Magnetic moments of KCoNiF6 (Imma)

The starting structure is that of RbNi2F6 (Imma), with the Ni on one of its sites replaced by Co, and Rb replaced by K.

VASP relaxed the atoms and the lattice in PBE+U, with PBE PAW potentials (F, K_sv, Co, Ni_pv), a 520 eV cutoff, Gaussian smearing of 0.05 eV, U = 3.32 eV on Co d, U = 6.2 eV on Ni d and 4×4×4 k-points along the computed cell's own vectors. r2SCAN was run once at that geometry, with no U, from the same starting spins. The spins are collinear and spin–orbit coupling is left out, so no moment has an orbital part. An atom's moment is the part within a sphere round it, so the atoms' moments needn't add up to the cell's. In a test, such moments on V to Ni lay typically 0.2 to 0.4 μB from measured ordered moments. In a test, a search of spin orders like the one below ended with antiparallel spins for three in four known antiferromagnets, and with parallel ones for seven in eight ferromagnets.

Computing times, on virtual CPUs of a shared Intel Xeon server
Method | k-points | Work | Runs | Total CPU time
PBE+U (VASP) | 4×4×4 | 1 cell of 18 atoms, relaxed | 11 | 13 h
r2SCAN (VASP) | 4×4×4 | 1 cell of 18 atoms, fixed geometry | 1 | 4.9 h
A total includes any relaxation, mostly from another method's geometry, and further runs for band edges, spin states, other properties or references, whose cells and meshes can differ.

The PBE+U formation energy is against the pure elements, each relaxed by the same method but with no U on Co or Ni. It includes the fitted corrections of Wang et al. (2021) that the Materials Project uses: −0.462 eV for each F, −1.638 eV for each Co and −2.541 eV for each Ni. In a test on known compounds, such values lay typically 0.05 eV per atom from measured enthalpies, and over 0.18 in one case of ten. It doesn't show whether the crystal is stable against other compounds.

The crystal is orthorhombic, Imma (No. 74), with a = 7.220 Å, b = 7.334 Å, c = 10.208 Å. These and the sites are of the conventional cell, and the computed one has 18 atoms.

Element | Site | Position | Spin moment in PBE+U (μB) | Spin moment in r2SCAN (μB)
F | 16j | 0.1932, 0.0475, 0.1218 | 0.10 | 0.09
F | 4e | 0, 1/4, 0.3311 | −0.04 | −0.06
F | 4e | 0, 3/4, 0.0712 | 0.16 | 0.16
K | 4e | 0, 1/4, 0.6065 | 0.00 | 0.00
Co | 4a | 0, 0, 0 | 3.26 | 3.19
Ni | 4c | 1/4, 1/4, 1/4 | −1.82 | −1.67

Net spin moment of the 18-atom cell: PBE+U gives 4.00 μB, r2SCAN gives 4.03 μB
Formation energy: PBE+U gives −2.478 eV/atom
Volume: PBE+U gives 15.01 Å³ per atom

In PBE+U the state given has antiparallel spins that don't cancel, and a gap at the computed k-points. Its spins started with sizes of 4 μB on Co and 3 μB on Ni. The crystal was first relaxed from a start with parallel spins, and two other patterns of signs were then tried at that geometry. The lower lay 43 meV per atom of Co or Ni below the first state, so it was relaxed in its turn and is the one given. The first had parallel spins, with a net moment of 12.00 μB for this cell. An order that wasn't tried may lie lower. The same was done from low starting moments on Co and Ni, which ended 40 meV per atom higher, with up to 1.8 μB on Co or Ni. The relaxation kept the symmetry of the atoms and their starting spins. Any distortions of under 0.02 Å were then averaged out.